Relaxed structures: BeAl2SiN4

In BeAl2SiN4, every Al atom was replaced by Sc, Ga or In. Each began in the structure of BeAl2SiN4, and the atoms and the lattice relaxed within its symmetry.

BeAl2SiN4 (I-42m), relaxed in PBEsol (VASP):
{"group": "I-42m", "cell": {"a": 4.223, "c": 8.463}, "sites": [["Al", "4d", 0, 0.5, 0.25], ["Be", "2a", 0, 0, 0], ["N", "8i", 0.2446, 0.2446, 0.6165], ["Si", "2b", 0, 0, 0.5]]}

BeAl2SiN4 (I-42m), relaxed in MS1 (VASP):
{"group": "I-42m", "cell": {"a": 4.225, "c": 8.458}, "sites": [["Al", "4d", 0, 0.5, 0.25], ["Be", "2a", 0, 0, 0], ["N", "8i", 0.2438, 0.2438, 0.6169], ["Si", "2b", 0, 0, 0.5]]}

BeAl2SiN4 (I-42m), relaxed in HSE06 (VASP):
{"group": "I-42m", "cell": {"a": 4.212, "c": 8.434}, "sites": [["Al", "4d", 0, 0.5, 0.25], ["Be", "2a", 0, 0, 0], ["N", "8i", 0.2436, 0.2436, 0.6168], ["Si", "2b", 0, 0, 0.5]]}

BeSc2SiN4 (I-42m), relaxed in PBEsol (VASP):
{"group": "I-42m", "cell": {"a": 4.454, "c": 9.076}, "sites": [["Be", "2a", 0, 0, 0], ["N", "8i", 0.2397, 0.2397, 0.6046], ["Sc", "4d", 0, 0.5, 0.25], ["Si", "2b", 0, 0, 0.5]]}

BeSc2SiN4 (I-42m), relaxed in MS1 (VASP):
{"group": "I-42m", "cell": {"a": 4.49, "c": 9.147}, "sites": [["Be", "2a", 0, 0, 0], ["N", "8i", 0.2378, 0.2378, 0.6037], ["Sc", "4d", 0, 0.5, 0.25], ["Si", "2b", 0, 0, 0.5]]}

BeSc2SiN4 (I-42m), relaxed in HSE06 (VASP):
{"group": "I-42m", "cell": {"a": 4.471, "c": 9.07}, "sites": [["Be", "2a", 0, 0, 0], ["N", "8i", 0.2376, 0.2376, 0.6046], ["Sc", "4d", 0, 0.5, 0.25], ["Si", "2b", 0, 0, 0.5]]}

BeGa2SiN4 (I-42m), relaxed in PBEsol (VASP):
{"group": "I-42m", "cell": {"a": 4.277, "c": 8.58}, "sites": [["Be", "2a", 0, 0, 0], ["Ga", "4d", 0, 0.5, 0.25], ["N", "8i", 0.2456, 0.2456, 0.6113], ["Si", "2b", 0, 0, 0.5]]}

BeGa2SiN4 (I-42m), relaxed in MS1 (VASP):
{"group": "I-42m", "cell": {"a": 4.279, "c": 8.567}, "sites": [["Be", "2a", 0, 0, 0], ["Ga", "4d", 0, 0.5, 0.25], ["N", "8i", 0.2449, 0.2449, 0.6114], ["Si", "2b", 0, 0, 0.5]]}

BeGa2SiN4 (I-42m), relaxed in HSE06 (VASP):
{"group": "I-42m", "cell": {"a": 4.272, "c": 8.571}, "sites": [["Be", "2a", 0, 0, 0], ["Ga", "4d", 0, 0.5, 0.25], ["N", "8i", 0.2442, 0.2442, 0.6114], ["Si", "2b", 0, 0, 0.5]]}

BeIn2SiN4 (I-42m), relaxed in PBEsol (VASP):
{"group": "I-42m", "cell": {"a": 4.484, "c": 9.234}, "sites": [["Be", "2a", 0, 0, 0], ["In", "4d", 0, 0.5, 0.25], ["N", "8i", 0.243, 0.243, 0.5971], ["Si", "2b", 0, 0, 0.5]]}

BeIn2SiN4 (I-42m), relaxed in MS1 (VASP):
{"group": "I-42m", "cell": {"a": 4.489, "c": 9.316}, "sites": [["Be", "2a", 0, 0, 0], ["In", "4d", 0, 0.5, 0.25], ["N", "8i", 0.2422, 0.2422, 0.5965], ["Si", "2b", 0, 0, 0.5]]}

BeSc2SiN4 (I-42m), held on the lattice of BeAl2SiN4, relaxed in r2SCAN (VASP):
{"group": "I-42m", "cell": {"a": 4.221, "c": 8.444}, "sites": [["Be", "2a", 0, 0, 0], ["N", "8i", 0.2478, 0.2478, 0.5999], ["Sc", "4d", 0, 0.5, 0.25], ["Si", "2b", 0, 0, 0.5]]}

BeSc2SiN4 (I-42m), held on the lattice of BeAl2SiN4, relaxed in PBEsol (VASP):
{"group": "I-42m", "cell": {"a": 4.223, "c": 8.463}, "sites": [["Be", "2a", 0, 0, 0], ["N", "8i", 0.2487, 0.2487, 0.6006], ["Sc", "4d", 0, 0.5, 0.25], ["Si", "2b", 0, 0, 0.5]]}

BeSc2SiN4 (I-42m), held on the lattice of BeAl2SiN4, relaxed in MS1 (VASP):
{"group": "I-42m", "cell": {"a": 4.225, "c": 8.458}, "sites": [["Be", "2a", 0, 0, 0], ["N", "8i", 0.2482, 0.2482, 0.5992], ["Sc", "4d", 0, 0.5, 0.25], ["Si", "2b", 0, 0, 0.5]]}

BeSc2SiN4 (I-42m), held on the lattice of BeAl2SiN4, relaxed in HSE06 (VASP):
{"group": "I-42m", "cell": {"a": 4.212, "c": 8.434}, "sites": [["Be", "2a", 0, 0, 0], ["N", "8i", 0.2477, 0.2477, 0.6003], ["Sc", "4d", 0, 0.5, 0.25], ["Si", "2b", 0, 0, 0.5]]}
